LiHgN (F-43m)

LiHgN was derived from LiZnN (F-43m) by replacing Zn by Hg.

The geometry is from PBEsol (Quantum ESPRESSO, 45 Ry cutoff) under symmetry constraints. Single-point runs followed with the hybrid B3LYP (VASP). Values from the machine-learned potential PET-OMAD-S and LDA (VASP) follow a separate relaxation.

Computing times, on virtual CPUs of a shared Intel Xeon server
Method | k-points | One run
PBEsol (Quantum ESPRESSO) | 10×10×10 | 49 s on 1 CPU
LDA (VASP) | 10×10×10 | not given
MS2 (GPAW) | 10×10×10 | not given
B3LYP (VASP) | 6×6×6 | not given
PET-OMAD-S | n/a | under 1 s on 1 CPU
One run is the wall time to compute the 3-atom cell from scratch, at fixed geometry with those k-points, plus any analysis of its bands, orbitals and charges, which differs between methods.

A machine-learned potential finds that this structure, once disturbed, distorts and gains at least 198 meV per atom. Spin-orbit coupling is left out of the properties listed below, though the crystal holds Hg. A review of the runs doubts the band gap from B3LYP (VASP), as the k-mesh, or the interpolation on it, may be too coarse. A review of the runs doubts the band gap from B3LYP (VASP), as the run may have ended in a false, metastable or unconverged electronic or spin state.

The crystal is cubic (F-43m). Its primitive cell in POSCAR format:
LiHgN
1.0
0 2.7128 2.7128
2.7128 0 2.7128
2.7128 2.7128 0
Li N Hg
1 1 1
Direct
0.25 0.25 0.25
0 0 0
0.75 0.75 0.75

At 0 K, PBEsol finds it unstable against strain. In PBEsol it is unstable against its elements.

Band gap (eV): PBEsol gives 0.00, B3LYP gives 0.41, LDA gives 0.00
Formation energy (eV/atom): PBEsol gives 0.274, PET-OMAD-S gives 0.261, LDA gives 0.135
Volume per atom (Å³): PBEsol gives 13.31, PET-OMAD-S gives 13.19, LDA gives 12.92
Highest TO phonon at Γ (cm⁻¹): PBEsol gives 285, PET-OMAD-S gives 287, LDA gives 291

It has no band gap in PBEsol. Local-orbital LDA in the program SIESTA disagrees on the formation energy, giving −0.126 eV/atom.